Crystal record: FeCoPd (Pnma)

FeCoPd was modelled from FeCoNi (Pnma) by replacing Ni by Pd.

Method
PBEsol: plane-wave DFT, gave the structure
PET-OMat-S: machine-learned potential, relaxed for itself

Computing times, on virtual CPUs of a shared AMD EPYC server
Method | k-points | One run
PBEsol | 8×8×5 | 75 s on 2 CPUs
PET-OMat-S | n/a | under 1 s on 1 CPU
PBEsol+DMFT (w2dynamics) | 8×8×4 | not given
One run is the wall time to compute the 12-atom cell from scratch, at fixed geometry with those k-points, plus any analysis of its bands, orbitals and charges, which differs between methods. DMFT's k-points and times are for primitive cells, which can have fewer atoms, and one run covers its bands and all the iterations of its loop.

The density of states is a broadened average over interpolated bands, and can be 20% or more from the value at the Fermi level itself. Bulk FeCoPd was computed with parallel spins. At its relaxed geometry under PBEsol, the lower of two antiparallel starts ends within 15 meV per magnetic atom, so the true order is left open.

Properties
Formation energy (eV/atom): PBEsol gives 0.058, PET-OMat-S gives 0.023
Spin moment per atom (μB): PBEsol gives 1.58
Volume per atom (Å³): PBEsol gives 12.29, PET-OMat-S gives 12.20
Bulk modulus (GPa): PBEsol gives 199, PET-OMat-S gives 129
Density of states within 0.4 eV of E_F (states/eV per atom): PBEsol gives 0.99
Shear modulus (GPa): PBEsol gives 57, PET-OMat-S gives 77

It has no band gap in PBEsol, and the states at the Fermi level are mainly Co d and Fe d. r2SCAN in a DFT program has no result, as it relaxes the crystal to another structure. The hybrid HSE06 in a DFT program has no result, as it relaxes the crystal to another structure. Dynamical mean-field theory (PBEsol+DMFT in w2dynamics; U = 7.3 eV and J = 0.88 eV on Co d; U = 6.6 eV and J = 0.82 eV on Fe d; U = 5.1 eV and J = 0.7 eV on Pd d) describes the paramagnet at 600 K. Such results depend on U and J. The paramagnet is a bad metal, in which d electrons of Fe scatter too strongly to form quasiparticles, so it has no mass enhancement. It has unscreened d moments of up to 2.4 μB.

Stability
At 0 K, PBEsol finds no imaginary vibration at the zone centre. In PBEsol it is unstable against its elements.

Structure
The crystal is orthorhombic (Pnma). Its primitive cell in extended XYZ format, in Å:
12
Lattice="4.4121 0 0 0 4.1426 0 0 0 8.0691" pbc="T T T"
Fe 2.96 1.036 5.424
Fe 1.452 3.107 2.645
Fe 3.658 3.107 1.389
Fe 0.754 1.036 6.68
Co 2.951 1.036 2.558
Co 1.461 3.107 5.511
Co 3.667 3.107 6.592
Co 0.745 1.036 1.477
Pd 3.02 1.036 8.047
Pd 1.392 3.107 0.022
Pd 3.598 3.107 4.012
Pd 0.814 1.036 4.057